Relaxed structures: AsP

One point defect at a time was put into a sheet of AsP: P vacancy (site 2 of 3); As-on-P antisite (site 3 of 3). The perfect cell has 36 atoms. Its lattice was held, and the atoms relaxed.

A sheet of AsP, relaxed in PBEsol (GPAW):
36
Lattice="10.5454 0 0 0 13.2174 0 0 0 15.4612" pbc="T T F"
As 3.582 2.504 6.534
As 7.047 2.563 6.544
As 1.675 4.104 6.542
As 3.582 6.91 6.534
As 7.047 6.969 6.544
As 1.675 8.51 6.542
As 3.582 11.315 6.534
As 7.047 11.374 6.544
As 1.675 12.916 6.542
P 10.457 2.52 6.656
P 8.855 4.083 6.664
P 5.293 4.16 6.651
P 10.457 6.925 6.656
P 8.855 8.488 6.664
P 5.293 8.566 6.651
P 10.457 11.331 6.656
P 8.855 12.894 6.664
P 5.293 12.972 6.651
P 5.293 0.246 8.81
P 8.855 0.323 8.797
P 10.457 1.886 8.805
P 5.293 4.651 8.81
P 8.855 4.729 8.797
P 10.457 6.292 8.805
P 5.293 9.057 8.81
P 8.855 9.135 8.797
P 10.457 10.698 8.805
As 1.675 0.301 8.919
As 7.047 1.843 8.917
As 3.582 1.902 8.927
As 1.675 4.707 8.919
As 7.047 6.249 8.917
As 3.582 6.308 8.927
As 1.675 9.113 8.919
As 3.582 10.714 8.927
As 7.047 10.655 8.917

A neutral P vacancy (site 2 of 3) in a sheet of AsP, 36-atom cell, relaxed in PBEsol (GPAW):
35
Lattice="10.5454 0 0 0 13.2174 0 0 0 15.4612" pbc="T T F"
As 3.586 6.92 6.299
As 1.681 8.527 6.437
As 7.035 6.944 6.461
P 8.875 8.45 6.512
P 5.298 8.572 6.498
As 3.641 11.486 6.497
As 7.087 11.529 6.509
As 3.624 2.422 6.632
As 7.259 2.58 6.614
P 5.333 4.036 6.592
P 10.495 6.904 6.639
P 10.518 11.418 6.654
As 1.713 13.039 6.713
P 8.931 12.994 6.73
P 5.34 13.155 6.725
P 8.937 4.25 6.759
As 0.544 3.073 7.049
As 3.463 6.187 8.644
P 8.861 9.106 8.64
P 5.27 4.651 8.71
P 5.301 9.057 8.661
P 10.47 6.388 8.826
As 1.745 9.12 8.816
As 7.064 10.631 8.83
As 3.639 10.745 8.847
P 10.476 10.654 8.753
P 5.41 0.287 8.907
P 8.957 0.369 8.873
As 1.509 4.627 8.856
P 8.813 4.888 8.862
As 6.94 6.356 8.867
As 3.665 1.937 9.035
As 7.161 1.909 8.998
As 1.78 0.287 9.126
P 0.032 1.887 9.071

A neutral As-on-P antisite (site 3 of 3) in a sheet of AsP, 36-atom cell, relaxed in PBEsol (GPAW):
36
Lattice="10.5454 0 0 0 13.2174 0 0 0 15.4612" pbc="T T F"
As 3.516 2.422 6.487
As 7.111 2.486 6.498
As 1.67 4.076 6.521
As 5.29 4.174 6.474
P 8.866 4.052 6.636
As 3.574 6.949 6.561
As 7.051 7.006 6.562
P 10.453 6.953 6.645
As 1.668 8.544 6.552
As 3.581 11.314 6.557
As 7.048 11.373 6.569
As 1.668 12.905 6.563
P 10.465 2.503 6.669
P 8.858 8.522 6.68
P 5.292 8.594 6.676
P 10.458 11.315 6.697
P 8.862 12.882 6.687
P 5.294 12.971 6.665
P 5.293 0.264 8.815
P 8.855 0.324 8.817
P 10.459 1.884 8.824
P 5.292 4.666 8.769
P 8.853 4.722 8.766
P 10.456 6.281 8.782
P 5.294 9.066 8.837
P 8.85 9.135 8.823
P 10.457 10.696 8.848
As 1.678 0.302 8.938
As 3.577 1.918 8.896
As 7.051 1.858 8.891
As 1.679 4.704 8.897
As 7.051 6.247 8.92
As 3.58 6.312 8.943
As 1.678 9.111 8.938
As 7.047 10.663 8.946
As 3.58 10.72 8.953
